Relaxed structures: ScPd2Cu

In ScPd2Cu, one Pd atom in 16 was replaced by Zn or Cd. All runs used one cell of 32 atoms, in which the atoms and the lattice relaxed.

ScPd2Cu (P4/mmm), relaxed in r2SCAN+D3(BJ)-ATM:
{"group": "P4/mmm", "cell": {"a": 4.009, "c": 3.686}, "sites": [["Cu", "1c", 0.5, 0.5, 0], ["Pd", "2e", 0, 0.5, 0.5], ["Sc", "1a", 0, 0, 0]]}

Zn substituting for Pd in ScPd2Cu (P4/mmm), 1 in 16, relaxed in r2SCAN:
{"group": "Immm", "cell": {"a": 7.995, "b": 8.011, "c": 15.022}, "sites": [["Cu", "8l", 0, 0.245, 0.125], ["Cu", "8l", 0, 0.249, 0.3755], ["Pd", "2b", 0, 0.5, 0.5], ["Pd", "2c", 0, 0, 0.5], ["Pd", "2d", 0, 0.5, 0], ["Pd", "4i", 0, 0, 0.2509], ["Pd", "4j", 0, 0.5, 0.2478], ["Pd", "8k", 0.25, 0.25, 0.25], ["Pd", "8n", 0.2465, 0.2439, 0], ["Sc", "8m", 0.2434, 0.5, 0.3712], ["Sc", "8m", 0.2494, 0.5, 0.124], ["Zn", "2a", 0, 0, 0]]}

Zn substituting for Pd in ScPd2Cu (P4/mmm), 1 in 16, relaxed in PBEsol:
{"group": "Immm", "cell": {"a": 7.909, "b": 7.949, "c": 14.971}, "sites": [["Cu", "8l", 0, 0.2458, 0.1254], ["Cu", "8l", 0, 0.2491, 0.3756], ["Pd", "2b", 0, 0.5, 0.5], ["Pd", "2c", 0, 0, 0.5], ["Pd", "2d", 0, 0.5, 0], ["Pd", "4i", 0, 0, 0.2509], ["Pd", "4j", 0, 0.5, 0.2483], ["Pd", "8k", 0.25, 0.25, 0.25], ["Pd", "8n", 0.2464, 0.244, 0], ["Sc", "8m", 0.2439, 0.5, 0.3713], ["Sc", "8m", 0.2493, 0.5, 0.1241], ["Zn", "2a", 0, 0, 0]]}

Zn substituting for Pd in ScPd2Cu (P4/mmm), 1 in 16, relaxed in r2SCAN+D3(BJ)-ATM:
{"group": "Immm", "cell": {"a": 7.968, "b": 7.985, "c": 14.979}, "sites": [["Cu", "8l", 0, 0.251, 0.1245], ["Cu", "8l", 0, 0.2551, 0.375], ["Pd", "2a", 0, 0, 0], ["Pd", "2c", 0, 0, 0.5], ["Pd", "2d", 0, 0.5, 0], ["Pd", "4i", 0, 0, 0.2522], ["Pd", "4j", 0, 0.5, 0.2491], ["Pd", "8k", 0.25, 0.25, 0.25], ["Pd", "8n", 0.2465, 0.2561, 0.5], ["Sc", "8m", 0.2436, 0, 0.1287], ["Sc", "8m", 0.2494, 0, 0.376], ["Zn", "2b", 0, 0.5, 0.5]]}

Zn substituting for Pd in ScPd2Cu (P4/mmm), 1 in 16, relaxed in HSE06:
{"group": "Immm", "cell": {"a": 8.05, "b": 8.071, "c": 15.012}, "sites": [["Cu", "8l", 0, 0.2451, 0.1252], ["Cu", "8l", 0, 0.2487, 0.3754], ["Pd", "2b", 0, 0.5, 0.5], ["Pd", "2c", 0, 0, 0.5], ["Pd", "2d", 0, 0.5, 0], ["Pd", "4i", 0, 0, 0.2507], ["Pd", "4j", 0, 0.5, 0.2474], ["Pd", "8k", 0.25, 0.25, 0.25], ["Pd", "8n", 0.2464, 0.2432, 0], ["Sc", "8m", 0.2417, 0.5, 0.3704], ["Sc", "8m", 0.2496, 0.5, 0.1238], ["Zn", "2a", 0, 0, 0]]}

Cd substituting for Pd in ScPd2Cu (P4/mmm), 1 in 16, relaxed in r2SCAN:
{"group": "Immm", "cell": {"a": 7.981, "b": 8.081, "c": 15.098}, "sites": [["Cd", "2d", 0, 0.5, 0], ["Cu", "8m", 0.2481, 0.5, 0.3746], ["Cu", "8m", 0.2488, 0.5, 0.1267], ["Pd", "2a", 0, 0, 0], ["Pd", "2b", 0, 0.5, 0.5], ["Pd", "2c", 0, 0, 0.5], ["Pd", "4i", 0, 0, 0.2535], ["Pd", "4j", 0, 0.5, 0.2496], ["Pd", "8k", 0.25, 0.25, 0.25], ["Pd", "8n", 0.2472, 0.2483, 0], ["Sc", "8l", 0, 0.2377, 0.1306], ["Sc", "8l", 0, 0.2504, 0.3763]]}

Cd substituting for Pd in ScPd2Cu (P4/mmm), 1 in 16, relaxed in PBEsol:
{"group": "Immm", "cell": {"a": 7.921, "b": 7.995, "c": 15.034}, "sites": [["Cd", "2d", 0, 0.5, 0], ["Cu", "8m", 0.2483, 0.5, 0.3747], ["Cu", "8m", 0.2492, 0.5, 0.1267], ["Pd", "2a", 0, 0, 0], ["Pd", "2b", 0, 0.5, 0.5], ["Pd", "2c", 0, 0, 0.5], ["Pd", "4i", 0, 0, 0.253], ["Pd", "4j", 0, 0.5, 0.2496], ["Pd", "8k", 0.25, 0.25, 0.25], ["Pd", "8n", 0.2475, 0.2484, 0], ["Sc", "8l", 0, 0.2385, 0.1304], ["Sc", "8l", 0, 0.2504, 0.3761]]}

Cd substituting for Pd in ScPd2Cu (P4/mmm), 1 in 16, relaxed in r2SCAN+D3(BJ)-ATM:
{"group": "Immm", "cell": {"a": 7.955, "b": 8.053, "c": 15.053}, "sites": [["Cd", "2d", 0, 0.5, 0], ["Cu", "8m", 0.2481, 0.5, 0.3746], ["Cu", "8m", 0.2487, 0.5, 0.1266], ["Pd", "2a", 0, 0, 0], ["Pd", "2b", 0, 0.5, 0.5], ["Pd", "2c", 0, 0, 0.5], ["Pd", "4i", 0, 0, 0.2534], ["Pd", "4j", 0, 0.5, 0.2496], ["Pd", "8k", 0.25, 0.25, 0.25], ["Pd", "8n", 0.2472, 0.2484, 0], ["Sc", "8l", 0, 0.2379, 0.1306], ["Sc", "8l", 0, 0.2504, 0.3762]]}

Cd substituting for Pd in ScPd2Cu (P4/mmm), 1 in 16, relaxed in HSE06:
{"group": "Immm", "cell": {"a": 8.016, "b": 8.156, "c": 15.089}, "sites": [["Cd", "2a", 0, 0, 0], ["Cu", "8m", 0.2481, 0, 0.3743], ["Cu", "8m", 0.2485, 0, 0.1265], ["Pd", "2b", 0, 0.5, 0.5], ["Pd", "2c", 0, 0, 0.5], ["Pd", "2d", 0, 0.5, 0], ["Pd", "4i", 0, 0, 0.2494], ["Pd", "4j", 0, 0.5, 0.2538], ["Pd", "8k", 0.25, 0.25, 0.25], ["Pd", "8n", 0.2468, 0.2518, 0], ["Sc", "8l", 0, 0.2494, 0.3765], ["Sc", "8l", 0, 0.2636, 0.1313]]}
